Relaxed structures: MgHg4S2Se3

Biaxial strain was applied to MgHg4S2Se3 in the (0001) plane. Positive strain is tensile. Indices refer to the conventional cell of the ordered crystal (R3m). The atoms and the rest of the lattice relaxed, so that the only stress is the imposed one.

MgHg4S2Se3 (R3m), relaxed in BEEF-vdW (VASP):
{"group": "R3m", "cell": {"a": 4.348, "c": 53.539}, "sites": [["Hg", "3a", 0, 0, 0.403], ["Hg", "3a", 0, 0, 0.5953], ["Hg", "3a", 0, 0, 0.8006], ["Hg", "3a", 0, 0, 0.9992], ["Mg", "3a", 0, 0, 0.2017], ["S", "3a", 0, 0, 0.546], ["S", "3a", 0, 0, 0.7517], ["Se", "3a", 0, 0, 0.1529], ["Se", "3a", 0, 0, 0.3516], ["Se", "3a", 0, 0, 0.9481]]}

MgHg4S2Se3 (R3m), -0.75% biaxial strain in the (0001) plane, relaxed in r2SCAN (VASP):
{"group": "R3m", "cell": {"a": 4.235, "c": 52.674}, "sites": [["Hg", "3a", 0, 0, 0.4026], ["Hg", "3a", 0, 0, 0.5955], ["Hg", "3a", 0, 0, 0.8001], ["Hg", "3a", 0, 0, 0.999], ["Mg", "3a", 0, 0, 0.2016], ["S", "3a", 0, 0, 0.5467], ["S", "3a", 0, 0, 0.7516], ["Se", "3a", 0, 0, 0.1527], ["Se", "3a", 0, 0, 0.3517], ["Se", "3a", 0, 0, 0.9485]]}

MgHg4S2Se3 (R3m), -0.75% biaxial strain in the (0001) plane, relaxed in PBEsol (VASP):
{"group": "R3m", "cell": {"a": 4.213, "c": 52.2}, "sites": [["Hg", "3a", 0, 0, 0.4027], ["Hg", "3a", 0, 0, 0.5956], ["Hg", "3a", 0, 0, 0.8], ["Hg", "3a", 0, 0, 0.9991], ["Mg", "3a", 0, 0, 0.2018], ["S", "3a", 0, 0, 0.5468], ["S", "3a", 0, 0, 0.7514], ["Se", "3a", 0, 0, 0.1524], ["Se", "3a", 0, 0, 0.3517], ["Se", "3a", 0, 0, 0.9485]]}

MgHg4S2Se3 (R3m), -0.75% biaxial strain in the (0001) plane, relaxed in BEEF-vdW (VASP):
{"group": "R3m", "cell": {"a": 4.316, "c": 53.867}, "sites": [["Hg", "3a", 0, 0, 0.0011], ["Hg", "3a", 0, 0, 0.1996], ["Hg", "3a", 0, 0, 0.405], ["Hg", "3a", 0, 0, 0.5973], ["Mg", "3a", 0, 0, 0.7984], ["S", "3a", 0, 0, 0.2481], ["S", "3a", 0, 0, 0.4538], ["Se", "3a", 0, 0, 0.0517], ["Se", "3a", 0, 0, 0.6482], ["Se", "3a", 0, 0, 0.8469]]}

MgHg4S2Se3 (R3m), -1.5% biaxial strain in the (0001) plane, relaxed in r2SCAN (VASP):
{"group": "R3m", "cell": {"a": 4.203, "c": 53.033}, "sites": [["Hg", "3a", 0, 0, 0.0013], ["Hg", "3a", 0, 0, 0.2002], ["Hg", "3a", 0, 0, 0.4048], ["Hg", "3a", 0, 0, 0.5977], ["Mg", "3a", 0, 0, 0.7985], ["S", "3a", 0, 0, 0.2482], ["S", "3a", 0, 0, 0.4531], ["Se", "3a", 0, 0, 0.0513], ["Se", "3a", 0, 0, 0.6481], ["Se", "3a", 0, 0, 0.847]]}

MgHg4S2Se3 (R3m), -1.5% biaxial strain in the (0001) plane, relaxed in PBEsol (VASP):
{"group": "R3m", "cell": {"a": 4.182, "c": 52.567}, "sites": [["Hg", "3a", 0, 0, 0.0011], ["Hg", "3a", 0, 0, 0.2003], ["Hg", "3a", 0, 0, 0.4046], ["Hg", "3a", 0, 0, 0.5976], ["Mg", "3a", 0, 0, 0.7983], ["S", "3a", 0, 0, 0.2484], ["S", "3a", 0, 0, 0.4529], ["Se", "3a", 0, 0, 0.0512], ["Se", "3a", 0, 0, 0.6481], ["Se", "3a", 0, 0, 0.8473]]}

MgHg4S2Se3 (R3m), -1.5% biaxial strain in the (0001) plane, relaxed in BEEF-vdW (VASP):
{"group": "R3m", "cell": {"a": 4.283, "c": 54.203}, "sites": [["Hg", "3a", 0, 0, 0.4025], ["Hg", "3a", 0, 0, 0.5948], ["Hg", "3a", 0, 0, 0.8001], ["Hg", "3a", 0, 0, 0.9986], ["Mg", "3a", 0, 0, 0.2015], ["S", "3a", 0, 0, 0.5464], ["S", "3a", 0, 0, 0.7521], ["Se", "3a", 0, 0, 0.1534], ["Se", "3a", 0, 0, 0.352], ["Se", "3a", 0, 0, 0.9485]]}

MgHg4S2Se3 (R3m), -2.25% biaxial strain in the (0001) plane, relaxed in r2SCAN (VASP):
{"group": "R3m", "cell": {"a": 4.171, "c": 53.398}, "sites": [["Hg", "3a", 0, 0, 0.0016], ["Hg", "3a", 0, 0, 0.2004], ["Hg", "3a", 0, 0, 0.405], ["Hg", "3a", 0, 0, 0.598], ["Mg", "3a", 0, 0, 0.7986], ["S", "3a", 0, 0, 0.2479], ["S", "3a", 0, 0, 0.4528], ["Se", "3a", 0, 0, 0.0511], ["Se", "3a", 0, 0, 0.6478], ["Se", "3a", 0, 0, 0.8467]]}

MgHg4S2Se3 (R3m), -2.25% biaxial strain in the (0001) plane, relaxed in PBEsol (VASP):
{"group": "R3m", "cell": {"a": 4.15, "c": 52.948}, "sites": [["Hg", "3a", 0, 0, 0.4021], ["Hg", "3a", 0, 0, 0.5952], ["Hg", "3a", 0, 0, 0.7994], ["Hg", "3a", 0, 0, 0.9986], ["Mg", "3a", 0, 0, 0.2015], ["S", "3a", 0, 0, 0.5473], ["S", "3a", 0, 0, 0.7519], ["Se", "3a", 0, 0, 0.1529], ["Se", "3a", 0, 0, 0.3521], ["Se", "3a", 0, 0, 0.949]]}

MgHg4S2Se3 (R3m), -2.25% biaxial strain in the (0001) plane, relaxed in BEEF-vdW (VASP):
{"group": "R3m", "cell": {"a": 4.25, "c": 54.544}, "sites": [["Hg", "3a", 0, 0, 0.0016], ["Hg", "3a", 0, 0, 0.2001], ["Hg", "3a", 0, 0, 0.4054], ["Hg", "3a", 0, 0, 0.5978], ["Mg", "3a", 0, 0, 0.7985], ["S", "3a", 0, 0, 0.2477], ["S", "3a", 0, 0, 0.4534], ["Se", "3a", 0, 0, 0.0513], ["Se", "3a", 0, 0, 0.6478], ["Se", "3a", 0, 0, 0.8463]]}

MgHg4S2Se3 (R3m), -2.25% biaxial strain in the (0001) plane, other dimensions held, relaxed in r2SCAN (VASP):
{"group": "R3m", "cell": {"a": 4.171, "c": 52.32}, "sites": [["Hg", "3a", 0, 0, 0.0013], ["Hg", "3a", 0, 0, 0.2], ["Hg", "3a", 0, 0, 0.4049], ["Hg", "3a", 0, 0, 0.5975], ["Mg", "3a", 0, 0, 0.7983], ["S", "3a", 0, 0, 0.2482], ["S", "3a", 0, 0, 0.4534], ["Se", "3a", 0, 0, 0.0514], ["Se", "3a", 0, 0, 0.6481], ["Se", "3a", 0, 0, 0.8468]]}

MgHg4S2Se3 (R3m), -2.25% biaxial strain in the (0001) plane, other dimensions held, relaxed in PBEsol (VASP):
{"group": "R3m", "cell": {"a": 4.15, "c": 51.843}, "sites": [["Hg", "3a", 0, 0, 0.4026], ["Hg", "3a", 0, 0, 0.5952], ["Hg", "3a", 0, 0, 0.7999], ["Hg", "3a", 0, 0, 0.9988], ["Mg", "3a", 0, 0, 0.2019], ["S", "3a", 0, 0, 0.5466], ["S", "3a", 0, 0, 0.7516], ["Se", "3a", 0, 0, 0.1528], ["Se", "3a", 0, 0, 0.3519], ["Se", "3a", 0, 0, 0.9486]]}

MgHg4S2Se3 (R3m), -2.25% biaxial strain in the (0001) plane, other dimensions held, relaxed in BEEF-vdW (VASP):
{"group": "R3m", "cell": {"a": 4.25, "c": 53.54}, "sites": [["Hg", "3a", 0, 0, 0.0014], ["Hg", "3a", 0, 0, 0.1998], ["Hg", "3a", 0, 0, 0.4053], ["Hg", "3a", 0, 0, 0.5974], ["Mg", "3a", 0, 0, 0.7983], ["S", "3a", 0, 0, 0.2479], ["S", "3a", 0, 0, 0.4538], ["Se", "3a", 0, 0, 0.0516], ["Se", "3a", 0, 0, 0.648], ["Se", "3a", 0, 0, 0.8465]]}
